Crystal record: Ba2NbO4 (I4/mmm)

The starting structure is a calculated one from the Alexandria database (agm001074189).

Method
Structure relaxed by r2SCAN in the program VASP. Also run on that structure: the hybrid HSE06 (VASP). Relaxed separately: PBEsol (VASP) and the machine-learned potential SevenNet-0.

Computing times, on virtual CPUs of a shared Intel Xeon server
Method | k-points | One run
r2SCAN (VASP) | 9×9×9 | not given
r2SCAN (GPAW) | 9×9×9 | 6.8 min on 8 CPUs
PBEsol (VASP) | 9×9×9 | not given
LAK (VASP) | 9×9×9 | not given
HSE06 (VASP) | 8×8×8 | not given
HSEsol (VASP) | 8×8×8 | not given
SevenNet-0 | n/a | under 1 s on 1 CPU
PBEsol+DMFT (w2dynamics) | 10×10×10 | not given
One run is the wall time to compute the 7-atom cell from scratch, at fixed geometry with those k-points, plus any analysis of its bands, orbitals and charges, which differs between methods. HSE06 (VASP) takes its exact exchange from every second k-point along each axis. HSEsol (VASP) takes its exact exchange from every second k-point along each axis. DMFT's k-points and times are for primitive cells, which can have fewer atoms, and one run covers its bands and all the iterations of its loop.

HSE06 tends to make a metal's bands too wide and its moments too large, so a GGA is often nearer to measurement. The density of states is a broadened average over interpolated bands, and can be 20% or more from the value at the Fermi level itself.

Structure
data_Ba2NbO4
_symmetry_space_group_name_H-M 'I4/mmm'
_symmetry_Int_Tables_number 139
_cell_length_a 4.107
_cell_length_b 4.107
_cell_length_c 13.359
_cell_angle_alpha 90
_cell_angle_beta 90
_cell_angle_gamma 90
loop_
_atom_site_label
_atom_site_fract_x
_atom_site_fract_y
_atom_site_fract_z
O1 0 0.5 0
O2 0 0 0.1535
Nb1 0 0 0
Ba1 0 0 0.354

Properties
Formation energy (eV/atom): r2SCAN gives −3.072, PBEsol gives −2.913, SevenNet-0 gives −2.749
Volume per atom (Å³): r2SCAN gives 16.09, PBEsol gives 15.69, SevenNet-0 gives 16.77
Bulk modulus (GPa): PBEsol gives 124, SevenNet-0 gives 83
Density of states at E_F (states/eV per atom): r2SCAN gives 0.39, HSE06 gives 0.26, PBEsol gives 0.38
Shear modulus (GPa): PBEsol gives 54, SevenNet-0 gives 40
Debye temperature from elasticity (K): PBEsol gives 384, SevenNet-0 gives 331
Highest phonon at Γ (cm⁻¹): PBEsol gives 534, SevenNet-0 gives 482

It has no band gap in r2SCAN, and the states at the Fermi level are mainly Nb d. It has none in HSE06 or HSEsol either. Dynamical mean-field theory (PBEsol+DMFT in w2dynamics; U = 3.1 eV and J = 0.48 eV on Nb d; a static U of 8 eV on O p) describes the paramagnet at 600 K. Such results depend on U and J, and some true Mott insulators stay metals. The paramagnet is a Fermi liquid. It has a mass enhancement of 1.4 and no large unscreened d moment.

Stability
At 0 K, PBEsol finds no imaginary vibration at the zone centre.